Ti7Ge4 (R-3m)

Ti7Ge4 was built from Ti7Sn4 (R-3m) by replacing Sn by Ge.

How was it computed?
The geometry is from PBEsol (VASP, 500 eV cutoff) under symmetry constraints. Values from the machine-learned potential MACE-MPA-0 follow a separate relaxation.

Computing times, on virtual CPUs of a shared Intel Xeon server
Method | k-points | One run
PBEsol (VASP) | 7×7×7 | 1.9 min on 4 CPUs
MACE-MPA-0 | n/a | under 1 s on 1 CPU
One run is the wall time to compute the 11-atom cell from scratch, at fixed geometry with those k-points, plus any analysis of its bands, orbitals and charges, which differs between methods.

The density of states is a broadened average over interpolated bands, and can be 20% or more from the value at the Fermi level itself.

What does the calculation predict?
Property | Method and value
Formation energy (eV/atom) | PBEsol gives −0.597, MACE-MPA-0 gives −0.539
Volume per atom (Å³) | PBEsol gives 15.78, MACE-MPA-0 gives 16.14
Density of states within 0.4 eV of E_F (states/eV per atom) | PBEsol gives 0.95

It has no band gap in PBEsol, and the states at the Fermi level are mainly Ti d.

What is known of its stability?
At 0 K, MACE-MPA-0 finds it unstable, with imaginary vibration at the zone centre (down to 33i cm⁻¹).

Where are the atoms?
The crystal is trigonal, R-3m (No. 166, hexagonal axes), with a = 5.385 Å, c = 20.735 Å. Its sites are Ti 3a (0, 0, 0), 18h (0.0018, 0.5009, 0.1045); Ge 6c (0, 0, 0.1225), 6c (0, 0, 0.3328).